Orthorhombic MgZnPb6S6Se2 from first principles

MgZnPb6S6Se2 was derived from MgPb3S3Se (Amm2; itself made from PbS by substitution) by replacing 50% of the Mg by Zn in an ordered pattern.

Method
Our DFT code relaxed the cell in HSE06, with our DFT code's soft PAW datasets, plane waves to 420 eV, Gaussian smearing of 0.02 eV. A copy was also relaxed with r2SCAN (our DFT code).

Computing times, on virtual CPUs of a shared Intel Xeon server
Method | k-points | One run
HSE06 (our DFT code) | 4×4×4 | 5.7 min on 6 CPUs
HSE06 (VASP) | 2×2×2 | not given
r2SCAN (our DFT code) | 4×4×4 | 2.9 min on 4 CPUs
r2SCAN+rVV10+SOC (our DFT code) | 4×4×4 | 7.7 min on 4 CPUs
TM (VASP) | 4×4×4 | not given
HSEsol (VASP) | 2×2×2 | not given
One run is the wall time to compute the 16-atom cell from scratch, at fixed geometry with those k-points, plus any analysis of its bands, orbitals and charges, which differs between methods. Semilocal runs correct the energies, forces and stresses of HSE06 (VASP) and HSEsol (VASP) for a coarse k-mesh, and a single run's time leaves them out.

A machine-learned potential finds that this structure, once disturbed, distorts and gains at least 31 meV per atom. Spin-orbit coupling is left out of the properties listed below, though the crystal holds Pb. The formation energy's elemental references include the S8 molecule.

Structure
The crystal is orthorhombic (Imm2). Its primitive cell in POSCAR format:
MgZnPb6S6Se2
1.0
4.1763 4.1573 5.7904
4.1763 -4.1573 -5.7904
-4.1763 4.1573 -5.7904
Zn Mg S Se Pb
1 1 6 2 6
Direct
0 0.5037 0.5037
0.5 0.0066 0.5066
0 0.7086 0.7086
0.5 0.2302 0.7302
0.0222 0.7603 0.2657
0.5055 0.2435 0.2657
0.4945 0.7603 0.7381
0.9778 0.2435 0.7381
0 0.2793 0.2793
0.5 0.7616 0.2616
0 0.0104 0.0104
0.5 0.5016 0.0016
0.0083 0.9965 0.5071
0.5106 0.4988 0.5071
0.4894 0.9965 0.9882
0.9917 0.4988 0.9882

Stability
At 0 K, the machine-learned potential SevenNet-0 finds it unstable, with imaginary vibration at the zone centre (down to 108i cm⁻¹).

Properties
Band gap (eV): HSE06 gives 0.64, r2SCAN gives 0.40
Formation energy (eV/atom): HSE06 gives −0.625, r2SCAN gives −0.719
Volume per atom (Å³): HSE06 gives 25.13, r2SCAN gives 25.17
Harmonic-mean electron mass (m_e): r2SCAN gives 0.293

In HSE06 the gap is indirect; the valence edge is mainly Pb s, S p and Se p; the conduction edge is mainly Pb p and Zn s. PBEsol in our DFT code disagrees on the band gap, giving 0.00 eV.